SrPtAuAl5 (Imm2)

The starting structure is a calculated one from the Open Quantum Materials Database.

We optimised the atoms and lattice with plane-wave r2SCAN in our DFT code, keeping the symmetry. For comparison we relaxed it with PBEsol (our DFT code) and the machine-learned potential PET-OMAD-S.

Computing times, on virtual CPUs of a shared AMD EPYC server
Method | k-points | One run
r2SCAN (our DFT code) | 10×10×10 | 95 s on 2 CPUs
r2SCAN (VASP) | 10×10×10 | not given
PBEsol (our DFT code) | 10×10×10 | 89 s on 1 CPU
MS0 (VASP) | 10×10×10 | not given
r2SCAN+D3(BJ)-ATM (our DFT code) | 10×10×10 | 2.1 min on 1 CPU
HSE06 (our DFT code) | 10×10×10 | 79 s on 16 CPUs
PET-OMAD-S | n/a | under 1 s on 1 CPU
One run is the wall time to compute the 8-atom cell from scratch, at fixed geometry with those k-points, plus any analysis of its bands, orbitals and charges, which differs between methods.

The density of states is a broadened average over interpolated bands, and can be 20% or more from the value at the Fermi level itself.

The crystal is orthorhombic (Imm2). Its primitive cell in JSON:
{"lattice_angstrom": [[-2.0701, 3.7055, 5.0159], [2.0701, -3.7055, 5.0159], [2.0701, 3.7055, -5.0159]], "species": ["Al", "Al", "Al", "Al", "Al", "Sr", "Pt", "Au"], "fractional": [[0.499, 0.999, 0.5], [0.5276, 0.345, 0.1826], [0.1624, 0.345, 0.8174], [0.8428, 0.6496, 0.1932], [0.4565, 0.6496, 0.8068], [0.9996, 0.9996, 0.0], [0.2606, 0.7606, 0.5], [0.7443, 0.2443, 0.5]]}

Property | r2SCAN | PBEsol | PET-OMAD-S
Formation energy (eV/atom) | −0.701 | −0.647 | −0.629
Volume per atom (Å³) | 19.24 | 19.01 | 18.98
Bulk modulus (GPa) | n/a | 89 | 84
Density of states at E_F (states/eV per atom) | 0.24 | 0.26 | n/a
Shear modulus (GPa) | n/a | 52 | 46
Debye temperature from elasticity (K) | n/a | 343 | 326
Highest phonon at Γ (cm⁻¹) | n/a | 431 | 429

It has no band gap in r2SCAN. It has none in HSE06 either.

At 0 K, PBEsol finds no imaginary vibration at the zone centre.